RbRhF6 (R-3m)

RbRhF6 was modelled from KIrF6 (R-3) by replacing K by Rb, then replacing Ir by Rh.

Method
r2SCAN: meta-GGA DFT (our DFT code), gave the structure
HSE06: hybrid DFT (VASP), relaxed for itself
PBEsol: plane-wave DFT (our DFT code), relaxed for itself

Computing times, on virtual CPUs of a shared AMD EPYC server
Method | k-points | One run
r2SCAN (our DFT code) | 8×8×8 | 80 s on 1 CPU
PBEsol (our DFT code) | 8×8×8 | 46 s on 1 CPU
SCAN+rVV10 (VASP) | 8×8×8 | not given
r2SCAN+rVV10 (our DFT code) | 8×8×8 | 78 s on 2 CPUs
HSEsol (our DFT code) | 3×3×3 | 44 s on 1 CPU
HSE06 (VASP) | 3×3×3 | not given
One run is the wall time to compute the 8-atom cell from scratch, at fixed geometry with those k-points, plus any analysis of its bands, orbitals and charges, which differs between methods. Semilocal runs correct the energies, forces and stresses of HSEsol (our DFT code) and HSE06 (VASP) for a coarse k-mesh, and a single run's time leaves them out.

The HSE06 k-mesh is coarse, which can put its gap about 0.05 eV off. Bulk RbRhF6 was computed with parallel spins. At its relaxed geometry under PBEsol, the lower of two antiparallel starts ends within 15 meV per magnetic atom, so the true order is left open.

Structure
data_RbRhF6
_symmetry_space_group_name_H-M 'R-3m'
_symmetry_Int_Tables_number 166
_cell_length_a 7.717
_cell_length_b 7.717
_cell_length_c 7.489
_cell_angle_alpha 90
_cell_angle_beta 90
_cell_angle_gamma 120
loop_
_atom_site_label
_atom_site_fract_x
_atom_site_fract_y
_atom_site_fract_z
F1 0.2194 0.4388 0.0223
Rb1 0 0 0
Rh1 0 0 0.5

Properties
Property | Method and value
Band gap (eV) | r2SCAN gives 0.28, HSE06 gives 1.97, PBEsol gives 0.00
Formation energy (eV/atom) | r2SCAN gives −2.071, HSE06 gives −1.935, PBEsol gives −1.885
Spin moment per atom (μB) | r2SCAN gives 0.25, HSE06 gives 0.25, PBEsol gives 0.25
Volume per atom (Å³) | r2SCAN gives 16.09, HSE06 gives 17.03, PBEsol gives 16.37

The r2SCAN gap is so narrow that the bands may be crossed or inverted. Local-orbital LDA in the program SIESTA disagrees on the volume per atom, giving 13.66 Å³. LDA in the program GPAW disagrees on the volume per atom, giving 14.23 Å³. PBEsol+DMFT in the program w2dynamics has no result, as its self-consistent loop didn't settle.

Experiment
A sample of this composition has been made, with a cell that fits R-3 (quoted by Mazej et al., 2007).

Stability
At 0 K, r2SCAN finds it unstable, with imaginary vibration at the zone centre (down to 231i cm⁻¹).